Computed properties of Sn2Ti2SSe7 (P3m1)

Sn2Ti2SSe7 was derived from Sn2Pt2SSe7 (P3m1; itself made from PtSe2 by substitution) by replacing Pt by Ti.

How was it computed?
The geometry is from rev-vdW-DF2 (VASP, 450 eV cutoff) under symmetry constraints. Single-point runs followed with the hybrid HSEsol (VASP).

Computing times, on virtual CPUs of a shared server
Method | k-points | One run
rev-vdW-DF2 (VASP) | 9×9×2 | 3.4 min on 8 CPUs
HSEsol (VASP) | 5×5×1 | 6.8 min on 12 CPUs
One run is the wall time to compute the 12-atom cell from scratch, at fixed geometry with those k-points, plus any analysis of its bands, orbitals and charges, which differs between methods.

The HSEsol k-mesh misses a band edge, which was reached by a step of 0.09 eV along the rev-vdW-DF2 bands. The formation energy's elemental references include the S8 molecule.

Where are the atoms?
The crystal is trigonal (P3m1). Its primitive cell in fractional coordinates:
a, b, c = 3.691, 3.691, 24.158 Å; α, β, γ = 90°, 90°, 120°
S 0.6667 0.3333 0.1885
Se 0.3333 0.6667 0.8243
Se 0.6667 0.3333 0.9464
Se 0.3333 0.6667 0.5615
Se 0.6667 0.3333 0.6873
Se 0.3333 0.6667 0.303
Se 0.6667 0.3333 0.4244
Se 0.3333 0.6667 0.0688
Sn 0 0 0.7558
Sn 0 0 0.4929
Ti 0 0 0.0076
Ti 0 0 0.2395

Sn has 6 Se at 2.70 Å.

What does the calculation predict?
Method | Band gap (eV) | Formation energy (eV/atom) | Volume per atom (Å³)
rev-vdW-DF2 | 0.00 | −0.738 | 23.76
HSEsol | 0.53 | n/a | n/a

It has no band gap in rev-vdW-DF2.